Relaxed structures from a DFT study of O on Sb's site in GaSb (F-43m)

They can include metastable forms and reference structures, such as a clean host or a free molecule. Learned potentials proposed many of the starting structures, and made any amorphous part.

A periodic cell (Ga27OSb26, charge -2, net moment 1 μB), relaxed in DD-RSH-CAM:
54
Lattice="9.157 0 -9.157 0 9.157 -9.157 9.157 9.157 0" pbc="T T T"
Ga 15.198 15.214 -18.185
Ga 10.269 10.236 -18.11
Sb 16.856 16.892 -16.997
Sb 13.548 13.552 -16.873
O 10.295 10.401 -16.142
Ga 11.8 9.415 -15.375
Ga 9.305 11.843 -15.288
Ga 15.141 12.154 -15.27
Ga 12.122 15.12 -15.276
Ga 18.135 15.28 -15.341
Ga 15.256 18.148 -15.335
Sb 10.572 7.629 -13.807
Sb 7.582 10.567 -13.753
Sb 16.715 13.677 -13.768
Sb 13.685 16.672 -13.792
Sb 13.646 10.591 -13.744
Sb 10.579 13.665 -13.696
Ga 9.102 9.087 -12.158
Ga 12.215 12.202 -12.197
Ga 18.236 12.188 -12.185
Ga 15.222 15.201 -12.206
Ga 12.24 18.253 -12.238
Ga 15.331 9.226 -12.087
Ga 9.193 15.391 -12.073
Sb 10.699 4.626 -10.803
Sb 4.667 10.693 -10.821
Sb 13.756 7.616 -10.658
Sb 10.659 10.658 -10.682
Sb 7.58 7.553 -10.626
Sb 13.747 13.686 -10.615
Sb 7.615 13.785 -10.645
Sb 10.724 17.006 -10.473
Sb 17.027 10.594 -10.441
Ga 9.182 6.027 -9.153
Ga 6.053 9.156 -9.157
Ga 9.15 12.211 -9.155
Ga 6.199 3.02 -9.123
Ga 3.085 6.136 -9.131
Ga 12.212 9.149 -9.145
Sb 10.668 7.611 -7.623
Sb 4.457 7.779 -7.553
Sb 7.604 10.681 -7.631
Sb 13.752 10.673 -7.608
Sb 10.655 13.771 -7.622
Sb 7.777 4.461 -7.538
Ga 6.146 6.162 -6.155
Ga 9.155 9.167 -6.091
Ga 12.196 12.219 -6.116
Sb 4.595 4.632 -4.637
Sb 10.686 10.695 -4.555
Sb 7.632 7.666 -4.531
Ga 6.186 3.125 -3.139
Ga 3.069 6.209 -3.142
Ga 2.902 2.846 -0.195

A periodic cell (Ga27OSb26, charge -3), relaxed in DD-RSH-CAM:
54
Lattice="9.157 0 -9.157 0 9.157 -9.157 9.157 9.157 0" pbc="T T T"
Ga 12.002 12.313 -17.983
Ga 9.546 9.219 -17.934
Sb 16.85 16.741 -16.791
Sb 13.807 13.756 -16.71
O 10.939 11.686 -16.533
Ga 11.369 9.721 -16.097
Ga 9.49 12.314 -15.467
Ga 6.208 9.138 -15.251
Ga 15.163 12.049 -15.164
Ga 12.285 15.298 -15.188
Ga 9.161 6.077 -15.149
Sb 13.449 10.346 -14.026
Sb 10.789 7.762 -13.881
Sb 7.794 10.761 -13.849
Sb 16.786 13.599 -13.701
Sb 10.764 13.757 -13.664
Sb 13.816 16.832 -13.659
Ga 12.139 6.132 -12.253
Ga 9.186 9.107 -12.274
Ga 15.201 9.287 -12.272
Ga 12.311 12.05 -12.309
Ga 6.097 12.141 -12.216
Ga 15.287 15.166 -12.184
Ga 9.156 15.272 -12.196
Ga 3.067 9.133 -12.105
Ga 18.278 12.084 -12.093
Sb 10.665 4.547 -10.653
Sb 13.746 7.623 -10.729
Sb 7.607 7.653 -10.705
Sb 10.688 10.665 -10.698
Sb 13.772 13.599 -10.683
Sb 7.624 13.707 -10.691
Sb 10.687 16.732 -10.621
Sb 16.934 10.407 -10.538
Sb 4.466 10.758 -10.518
Ga 9.135 6.119 -9.177
Ga 12.23 9.132 -9.163
Ga 15.38 12.084 -9.192
Ga 3.172 6.078 -9.146
Ga 6.043 9.111 -9.122
Ga 9.182 12.203 -9.137
Sb 7.66 4.548 -7.643
Sb 10.706 7.605 -7.61
Sb 7.624 10.666 -7.626
Sb 13.775 10.651 -7.614
Sb 10.705 13.748 -7.61
Sb 4.433 7.772 -7.517
Ga 6.059 6.136 -6.167
Ga 3.065 3.028 -6.091
Ga 9.157 9.132 -6.083
Sb 4.588 4.582 -4.566
Sb 7.591 7.624 -4.566
Sb 10.704 10.649 -4.536
Ga 6.118 6.117 -0.005

A periodic cell (Ga27OSb26, net moment 1 μB), relaxed in DD-RSH-CAM:
54
Lattice="9.157 0 -9.157 0 9.157 -9.157 9.157 9.157 0" pbc="T T T"
Ga 9.437 9.402 -18.006
Ga 11.945 11.884 -18.047
O 10.648 10.592 -16.764
Sb 13.658 13.662 -16.826
Sb 16.861 16.859 -16.755
Ga 11.897 9.403 -15.553
Ga 9.396 11.876 -15.525
Ga 15.227 12.211 -15.265
Ga 12.189 15.206 -15.258
Ga 18.295 15.233 -15.236
Ga 15.243 18.293 -15.234
Sb 10.659 7.697 -13.806
Sb 7.668 10.681 -13.783
Sb 13.636 10.672 -13.819
Sb 10.614 13.658 -13.806
Sb 16.771 13.707 -13.719
Sb 13.715 16.75 -13.737
Ga 9.169 3.062 -12.173
Ga 12.221 6.128 -12.214
Ga 3.07 9.137 -12.198
Ga 9.125 9.135 -12.204
Ga 15.258 9.176 -12.203
Ga 12.181 12.213 -12.239
Ga 15.249 15.238 -12.201
Sb 7.626 7.595 -10.672
Sb 13.724 7.66 -10.669
Sb 10.669 10.678 -10.697
Sb 7.636 13.742 -10.662
Sb 13.724 13.705 -10.688
Sb 10.731 4.507 -10.603
Sb 4.525 10.684 -10.62
Sb 16.872 10.682 -10.585
Sb 10.696 16.859 -10.59
Ga 9.159 6.056 -9.15
Ga 15.264 6.129 -9.156
Ga 6.104 9.137 -9.166
Ga 12.215 15.234 -9.159
Ga 6.116 3.056 -9.143
Ga 12.183 9.165 -9.137
Ga 9.156 12.188 -9.146
Sb 7.691 4.503 -7.59
Sb 10.674 7.61 -7.624
Sb 4.484 7.706 -7.642
Sb 7.609 10.68 -7.623
Sb 13.74 10.68 -7.625
Sb 10.675 13.731 -7.622
Ga 6.094 6.128 -6.096
Ga 9.167 9.166 -6.109
Ga 12.198 12.188 -6.1
Sb 4.564 4.586 -4.589
Sb 7.629 7.657 -4.58
Sb 10.681 10.678 -4.552
Ga 6.099 3.082 -3.045
Ga 9.14 6.13 -3.033
